Relaxed structures: Nb5CrCN5

In Nb5CrCN5, one Nb atom in 10 (site 2 of 5) was replaced by Ti, Hf or Ta. All runs used one cell of 24 atoms, in which the atoms and the lattice relaxed.

Nb5CrCN5 (Pm), spin-polarized, not the ground state, relaxed in r2SCAN:
{"group": "Pm", "cell": {"a": 4.377, "b": 4.377, "c": 7.008, "beta": 108.16}, "sites": [["C", "1b", 0.1676, 0.5, 0.335], ["Cr", "1a", 0.8357, 0, 0.6695], ["N", "1a", 0.3337, 0, 0.6684], ["N", "1a", 0.6782, 0, 0.3588], ["N", "1a", 0.9906, 0, 0.9803], ["N", "1b", 0.4954, 0.5, 0.9877], ["N", "1b", 0.8326, 0.5, 0.6675], ["Nb", "1a", 0.1608, 0, 0.324], ["Nb", "1a", 0.5095, 0, 0.0181], ["Nb", "1b", 0.0092, 0.5, 0.0156], ["Nb", "1b", 0.3234, 0.5, 0.6491], ["Nb", "1b", 0.6632, 0.5, 0.3262]]}

Nb5CrCN5 (Pm), spin-polarized, not the ground state, relaxed in PBEsol:
{"group": "Pm", "cell": {"a": 4.349, "b": 4.349, "c": 6.923, "beta": 108.29}, "sites": [["C", "1b", 0.1661, 0.5, 0.3322], ["Cr", "1a", 0.8345, 0, 0.6695], ["N", "1a", 0.3341, 0, 0.6683], ["N", "1a", 0.6783, 0, 0.3564], ["N", "1a", 0.9906, 0, 0.9813], ["N", "1b", 0.4962, 0.5, 0.9922], ["N", "1b", 0.8334, 0.5, 0.6668], ["Nb", "1a", 0.1632, 0, 0.326], ["Nb", "1a", 0.5064, 0, 0.0131], ["Nb", "1b", 0.0044, 0.5, 0.0087], ["Nb", "1b", 0.327, 0.5, 0.654], ["Nb", "1b", 0.6657, 0.5, 0.3314]]}

Nb5CrCN5 (Pm), spin-polarized, not the ground state, relaxed in r2SCAN+rVV10:
{"group": "Pm", "cell": {"a": 4.369, "b": 4.368, "c": 6.992, "beta": 108.2}, "sites": [["C", "1b", 0.1672, 0.5, 0.3346], ["Cr", "1a", 0.8347, 0, 0.6695], ["N", "1a", 0.3347, 0, 0.6688], ["N", "1a", 0.6794, 0, 0.3591], ["N", "1a", 0.9903, 0, 0.9803], ["N", "1b", 0.494, 0.5, 0.9876], ["N", "1b", 0.8336, 0.5, 0.6674], ["Nb", "1a", 0.162, 0, 0.3243], ["Nb", "1a", 0.5091, 0, 0.0179], ["Nb", "1b", 0.0075, 0.5, 0.0147], ["Nb", "1b", 0.3246, 0.5, 0.6494], ["Nb", "1b", 0.663, 0.5, 0.3263]]}

Ti substituting for Nb (site 2 of 5) in Nb5CrCN5 (Pm), 1 in 10, spin-polarized, not the ground state, relaxed in r2SCAN:
24
Lattice="-4.3585 4.3657 -0.002 4.3585 4.3657 -0.002 0 -2.1799 -6.6439" pbc="T T T"
N 0 2.185 -6.6
N -2.181 4.367 -6.566
N 2.181 4.367 -6.566
N 0 6.556 -6.465
Cr 0 2.196 -4.48
N 0 0.007 -4.433
N -2.173 2.185 -4.434
N 2.173 2.185 -4.434
N 0 4.365 -4.435
Cr 0 6.537 -4.405
Nb -2.168 4.367 -4.307
Nb 2.168 4.367 -4.307
N 0 2.224 -2.396
N 0 6.516 -2.336
Nb -2.159 2.182 -2.168
Nb 2.159 2.182 -2.168
C -2.135 4.366 -2.226
Ti 0 4.354 -2.209
C 2.135 4.366 -2.226
Nb 0 0.018 -2.149
Nb 0 2.133 -0.126
Nb -2.189 4.363 -0.118
Nb 2.189 4.363 -0.118
Nb 0 6.598 -0.105

Ti substituting for Nb (site 2 of 5) in Nb5CrCN5 (Pm), 1 in 10, spin-polarized, not the ground state, relaxed in PBEsol:
24
Lattice="-4.3338 4.34 -0.0022 4.3338 4.34 -0.0022 0 -2.1666 -6.5457" pbc="T T T"
N 0 2.165 -6.509
N -2.171 4.345 -6.508
N 2.171 4.345 -6.508
N 0 6.515 -6.392
N 0 0.007 -4.366
N -2.162 2.172 -4.37
Cr 0 2.207 -4.418
N 2.162 2.172 -4.37
N 0 4.34 -4.352
Nb -2.162 4.343 -4.285
Nb 2.162 4.343 -4.285
Cr 0 6.472 -4.334
N 0 2.209 -2.345
N 0 6.486 -2.277
Nb -2.147 2.17 -2.179
Nb 2.147 2.17 -2.179
C -2.126 4.34 -2.178
Ti 0 4.324 -2.188
C 2.126 4.34 -2.178
Nb 0 0.024 -2.12
Nb 0 2.14 -0.087
Nb -2.164 4.342 -0.066
Nb 2.164 4.342 -0.066
Nb 0 6.527 -0.047

Ti substituting for Nb (site 2 of 5) in Nb5CrCN5 (Pm), 1 in 10, spin-polarized, not the ground state, relaxed in r2SCAN+rVV10:
24
Lattice="-4.3509 4.3576 -0.0022 4.3509 4.3576 -0.0022 0 -2.1754 -6.626" pbc="T T T"
N 0 2.178 -6.581
N -2.178 4.361 -6.549
N 2.178 4.361 -6.549
N 0 6.541 -6.449
Cr 0 2.191 -4.468
N 0 0.006 -4.423
N -2.169 2.182 -4.424
N 2.169 2.182 -4.424
N 0 4.357 -4.423
Cr 0 6.523 -4.394
Nb -2.165 4.36 -4.3
Nb 2.165 4.36 -4.3
N 0 2.22 -2.391
N 0 6.504 -2.332
Nb -2.156 2.179 -2.164
Nb 2.156 2.179 -2.164
Ti 0 4.348 -2.202
C -2.131 4.359 -2.219
C 2.131 4.359 -2.219
Nb 0 0.018 -2.143
Nb 0 2.129 -0.124
Nb -2.184 4.358 -0.113
Nb 2.184 4.358 -0.113
Nb 0 6.578 -0.103

Hf substituting for Nb (site 2 of 5) in Nb5CrCN5 (Pm), 1 in 10, spin-polarized, not the ground state, relaxed in r2SCAN:
24
Lattice="-4.4035 4.3897 -0.0044 4.4035 4.3897 -0.0044 0 -2.1883 -6.6519" pbc="T T T"
N 0 2.198 -6.601
N -2.208 4.389 -6.577
N 2.208 4.389 -6.577
N 0 6.606 -6.471
Cr 0 2.205 -4.512
N 0 4.396 -4.473
N 0 0.007 -4.438
N -2.193 2.2 -4.447
N 2.193 2.2 -4.447
Cr 0 6.585 -4.415
Nb -2.244 4.392 -4.334
Nb 2.244 4.392 -4.334
N 0 2.199 -2.414
N 0 6.595 -2.324
Nb -2.171 2.193 -2.165
Nb 2.171 2.193 -2.165
C -2.208 4.388 -2.237
Hf 0 4.393 -2.242
C 2.208 4.388 -2.237
Nb 0 0.025 -2.141
Nb 0 2.128 -0.12
Nb -2.23 4.38 -0.107
Nb 2.23 4.38 -0.107
Nb 0 6.653 -0.05

Hf substituting for Nb (site 2 of 5) in Nb5CrCN5 (Pm), 1 in 10, spin-polarized, not the ground state, relaxed in PBEsol:
24
Lattice="-4.374 4.3617 -0.003 4.374 4.3617 -0.003 0 -2.1763 -6.5649" pbc="T T T"
N 0 2.174 -6.508
N -2.191 4.366 -6.53
N 2.191 4.366 -6.53
N 0 6.55 -6.409
Cr 0 2.2 -4.454
N 0 0.004 -4.375
N -2.181 2.184 -4.385
N 2.181 2.184 -4.385
N 0 4.366 -4.405
Cr 0 6.525 -4.354
Nb -2.232 4.365 -4.315
Nb 2.232 4.365 -4.315
N 0 2.175 -2.359
N 0 6.565 -2.282
Nb -2.164 2.18 -2.185
Nb 2.164 2.18 -2.185
C -2.198 4.361 -2.186
Hf 0 4.362 -2.215
C 2.198 4.361 -2.186
Nb 0 0.024 -2.108
Nb 0 2.133 -0.077
Nb -2.203 4.362 -0.052
Nb 2.203 4.362 -0.052
Nb 0 6.572 -0.004

Hf substituting for Nb (site 2 of 5) in Nb5CrCN5 (Pm), 1 in 10, spin-polarized, not the ground state, relaxed in r2SCAN+rVV10:
24
Lattice="-4.3947 4.3812 -0.0042 4.3947 4.3812 -0.0042 0 -2.1843 -6.6364" pbc="T T T"
N 0 2.195 -6.582
N -2.203 4.379 -6.562
N 2.203 4.379 -6.562
N 0 6.593 -6.458
Cr 0 2.205 -4.498
N 0 4.388 -4.462
N 0 0.007 -4.43
N -2.19 2.194 -4.437
N 2.19 2.194 -4.437
Cr 0 6.571 -4.405
Nb -2.238 4.383 -4.327
Nb 2.238 4.383 -4.327
N 0 2.193 -2.41
N 0 6.584 -2.322
Nb -2.168 2.188 -2.161
Nb 2.168 2.188 -2.161
C -2.203 4.379 -2.231
Hf 0 4.384 -2.235
C 2.203 4.379 -2.231
Nb 0 0.026 -2.134
Nb 0 2.131 -0.118
Nb -2.223 4.37 -0.102
Nb 2.223 4.37 -0.102
Nb 0 6.635 -0.05

Ta substituting for Nb (site 2 of 5) in Nb5CrCN5 (Pm), 1 in 10, spin-polarized, not the ground state, relaxed in r2SCAN:
24
Lattice="-4.3769 4.3746 0.0001 4.3769 4.3746 0.0001 0 -2.1875 -6.6551" pbc="T T T"
N 0 2.189 -6.565
N -2.189 4.372 -6.567
N 2.189 4.372 -6.567
N 0 6.565 -6.505
Cr 0 2.185 -4.481
N 0 0.001 -4.45
N -2.186 2.187 -4.442
N 2.186 2.187 -4.442
N 0 4.375 -4.427
Cr 0 6.568 -4.446
Nb -2.192 4.374 -4.318
Nb 2.192 4.374 -4.318
N 0 2.208 -2.408
N 0 6.539 -2.371
Nb 0 0.009 -2.16
Nb -2.177 2.186 -2.166
Nb 2.177 2.186 -2.166
C -2.176 4.374 -2.227
Ta 0 4.368 -2.171
C 2.176 4.374 -2.227
Nb 0 2.172 -0.12
Nb -2.196 4.372 -0.103
Nb 2.196 4.372 -0.103
Nb 0 6.582 -0.112

Ta substituting for Nb (site 2 of 5) in Nb5CrCN5 (Pm), 1 in 10, spin-polarized, not the ground state, relaxed in PBEsol:
24
Lattice="-4.3518 4.3486 0.0009 4.3518 4.3486 0.0009 0 -2.1757 -6.5676" pbc="T T T"
N 0 2.172 -6.488
N -2.178 4.345 -6.516
N 2.178 4.345 -6.516
N 0 6.526 -6.423
N 0 0 -4.387
N -2.175 2.173 -4.379
Cr 0 2.177 -4.43
N 2.175 2.173 -4.379
N 0 4.35 -4.369
Cr 0 6.522 -4.378
Nb -2.188 4.347 -4.297
Nb 2.188 4.347 -4.297
N 0 2.188 -2.361
N 0 6.508 -2.312
Nb -2.165 2.173 -2.175
Nb 2.165 2.173 -2.175
C -2.167 4.348 -2.18
Ta 0 4.341 -2.159
C 2.167 4.348 -2.18
Nb 0 0.009 -2.135
Nb 0 2.16 -0.087
Nb -2.182 4.346 -0.052
Nb 2.182 4.346 -0.052
Nb 0 6.54 -0.06

Ta substituting for Nb (site 2 of 5) in Nb5CrCN5 (Pm), 1 in 10, spin-polarized, not the ground state, relaxed in r2SCAN+rVV10:
24
Lattice="-4.3695 4.3677 0.0002 4.3695 4.3677 0.0002 0 -2.1841 -6.6383" pbc="T T T"
N -2.185 4.366 -6.551
N 2.185 4.366 -6.551
N 0 2.183 -6.545
N 0 6.552 -6.487
Cr 0 2.182 -4.468
N 0 0.001 -4.439
N -2.183 2.184 -4.432
N 2.183 2.184 -4.432
N 0 4.369 -4.417
Cr 0 6.555 -4.434
Nb -2.188 4.368 -4.311
Nb 2.188 4.368 -4.311
N 0 2.205 -2.403
N 0 6.53 -2.366
Nb 0 0.008 -2.155
Nb -2.174 2.183 -2.162
Nb 2.174 2.183 -2.162
C -2.173 4.367 -2.221
Ta 0 4.361 -2.165
C 2.173 4.367 -2.221
Nb 0 2.167 -0.118
Nb -2.192 4.366 -0.098
Nb 2.192 4.366 -0.098
Nb 0 6.568 -0.11
